Computed properties of TaV3Se10 (Pm)

TaV3Se10 was built from V2O5 (Pmn21) by replacing O by Se, then replacing 25% of the V by Ta in an ordered pattern.

Method
Structure relaxed by HSE06+D3 in the program VASP. Also run on that structure: r2SCAN+rVV10 (VASP). Relaxed separately: r2SCAN+D3(BJ) (VASP).

Computing times, on virtual CPUs of a shared AMD EPYC server
Method | k-points | One run
HSE06+D3 (VASP) | 1×3×4 | 7.9 min on 16 CPUs
r2SCAN+D3(BJ) (VASP) | 2×4×6 | 4.5 min on 4 CPUs
r2SCAN+rVV10 (VASP) | 2×4×6 | 13 min on 2 CPUs
One run is the wall time to compute the 14-atom cell from scratch, at fixed geometry with those k-points, plus any analysis of its bands, orbitals and charges, which differs between methods. Semilocal runs correct the energies, forces and stresses of HSE06+D3 (VASP) for a coarse k-mesh, and a single run's time leaves them out.

HSE06+D3 (VASP): In tests on layered crystals, this functional mostly had a layer's own lattice within 1%, but put the layers 2 to 3% too far apart. The HSE06+D3 k-mesh is coarse, which can put its gap about 0.05 eV off.

Structure
The crystal is monoclinic (Pm). Its primitive cell in fractional coordinates:
a, b, c = 14.67, 6.412, 4.524 Å; α, β, γ = 90°, 90°, 89.84°
Se 0.9926 0.0524 0.9898
Se 0.5012 0.9537 0.4898
Se 0.1408 0.5511 0.9898
Se 0.371 0.4275 0.4898
Se 0.8602 0.5678 0.9898
Se 0.6353 0.4255 0.4898
Se 0.181 0.0694 0.4898
Se 0.3256 0.965 0.9898
Se 0.8163 0.0307 0.4898
Se 0.6786 0.9593 0.9898
Ta 0.1478 0.9025 0.9898
V 0.3544 0.1025 0.4898
V 0.8475 0.8946 0.9898
V 0.6477 0.0982 0.4898

Stability
Its HSE06+D3 energy of mixing from V2Se5 and Ta2Se5 in the Pmmn structure is +4 meV/atom.

Properties
Property | HSE06+D3 | r2SCAN+D3(BJ) | r2SCAN+rVV10
Band gap (eV) | 1.04 | 0.35 | 0.45
Formation energy (eV/atom) | n/a | −0.431 | n/a
Volume per atom (Å³) | 30.39 | 29.28 | n/a
Harmonic-mean electron mass (m_e) | n/a | 1.223 | n/a

In HSE06+D3 the gap is indirect; the conduction edge is mainly V d. Hartree-Fock in the program VASP has no result, as it failed a test of convergence.